Cs2TaNbO6 (Imm2)

This crystal was derived from K2TaNbO6 (Imm2; itself made from KNbO3 by substitution) by replacing K by Cs.

We optimised the atoms and lattice with plane-wave HSE06 in our DFT code, keeping the symmetry. For comparison we relaxed it with r2SCAN (our DFT code) and the machine-learned potential MACE-MPA-0.

Computing times, on virtual CPUs of a shared AMD EPYC server
Method | k-points | One run
HSE06 (our DFT code) | 6×6×6 | 1.7 min on 4 CPUs
HSE06 (VASP) | 3×3×3 | not given
r2SCAN (our DFT code) | 6×6×6 | 63 s on 1 CPU
MS0 (VASP) | 6×6×6 | not given
mBJ (VASP) | 6×6×6 | not given
HISS (our DFT code) | 4×4×4 | 52 s on 2 CPUs
MACE-MPA-0 | n/a | under 1 s on 1 CPU
One run is the wall time to compute the 10-atom cell from scratch, at fixed geometry with those k-points, plus any analysis of its bands, orbitals and charges, which differs between methods. Semilocal runs correct the energies, forces and stresses of HSE06 (VASP) for a coarse k-mesh, and a single run's time leaves them out.

The cell's proportions changed by 28% as it relaxed. A machine-learned potential finds that this structure, once disturbed, distorts and gains at least 80 meV per atom.

{"space_group": "Imm2 (No. 44)", "abc_angstrom": [7.102, 7.27, 7.234], "angles": [90, 90, 90], "sites": [["O", "4c", 0.1986, 0, 0.205], ["O", "4d", 0, 0.2435, 0.9402], ["O", "4c", 0.3065, 0, 0.6877], ["Cs", "4d", 0, 0.2509, 0.5153], ["Nb", "2b", 0, 0.5, 0.0355], ["Ta", "2a", 0, 0, 0.0522]]}

At 0 K, PBEsol in our DFT code finds it unstable against strain.

Band gap (eV): HSE06 gives 5.44, r2SCAN gives 4.36
Formation energy (eV/atom): HSE06 gives −2.476, r2SCAN gives −2.646, MACE-MPA-0 gives −2.549
Volume per atom (Å³): HSE06 gives 18.67, r2SCAN gives 17.85, MACE-MPA-0 gives 20.23
Harmonic-mean electron mass (m_e): r2SCAN gives 1.542

In HSE06 the gap is indirect; the valence edge is mainly O p. AM05 in the program VASP disagrees on the harmonic-mean electron mass, giving 1.009 m_e. MS0 in the program VASP disagrees on the harmonic-mean electron mass, giving 1.027 m_e.